MnPtGa2 (P4/mmm)

This crystal was derived from MnPdGa2 (P4/mmm) by replacing Pd by Pt.

The geometry is from PBEsol (VASP, 500 eV cutoff) under symmetry constraints. Values from the machine-learned potential MACE-MPA-0 follow a separate relaxation.

Computing times, on virtual CPUs of a shared Intel Xeon server
Method | k-points | One run
PBEsol (VASP) | 13×13×5 | not given
MS-B86bl (VASP) | 13×13×5 | not given
MS2 (GPAW) | 13×13×5 | 1.9 min on 6 CPUs
MACE-MPA-0 | n/a | under 1 s on 1 CPU
PBEsol+DMFT (w2dynamics) | 22×22×8 | not given
One run is the wall time to compute the 4-atom cell from scratch, at fixed geometry with those k-points, plus any analysis of its bands, orbitals and charges, which differs between methods. DMFT's k-points and times are for primitive cells, which can have fewer atoms, and one run covers its bands and all the iterations of its loop.

A machine-learned potential finds that this structure, once disturbed, distorts and gains at least 7 meV per atom. The formation energy's elemental references include antiferromagnetic fcc Mn. The anisotropy is the energy with the spins across an axis, as a mean over such directions, less that with them along it. Here that axis is the crystal's main axis of symmetry. It is the spin-orbit part alone, with no dipolar or shape energy, for a perfectly ordered crystal at 0 K, from the magnetic force theorem on a finer k-mesh than the one listed (in the first method, 23×23×9). In tests on 17 metals, PBEsol gave the measured sign for 16, but came within a factor of two for only 10. Bulk MnPtGa2 was computed with parallel spins. At its relaxed geometry under PBEsol, the lower of two antiparallel starts ends about 20 meV per magnetic atom lower, so the moment, gap and stability given are not the ground state's.

Property | Method and value
Formation energy (eV/atom) | PBEsol gives −0.327, MACE-MPA-0 gives −0.336
Spin moment per atom (μB) | PBEsol gives 0.55
Volume per atom (Å³) | PBEsol gives 13.72, MACE-MPA-0 gives 14.47
Magnetocrystalline anisotropy (positive for an easy axis), in meV/atom | PBEsol gives 0.213

It has no band gap in PBEsol, and the states at the Fermi level are mainly Mn d and Pt d. Dynamical mean-field theory (PBEsol+DMFT in w2dynamics; U = 6 eV and J = 0.76 eV on Mn d) describes the paramagnet at 600 K. Such results depend on U and J. The paramagnet is a bad metal, in which d electrons of Mn scatter too strongly to form quasiparticles, so it has no mass enhancement. It has unscreened d moments of up to 2.4 μB.

At 0 K, PBEsol finds no imaginary vibration at the zone centre, though MACE-MPA-0 finds it unstable, with imaginary vibration in a supercell of 64 atoms (down to 38i cm⁻¹).

The crystal is tetragonal, P4/mmm (No. 123), with a = 2.788 Å, c = 7.059 Å. Its sites are Mn 1a (0, 0, 0); Ga 2h (1/2, 1/2, 0.238); Pt 1b (0, 0, 1/2).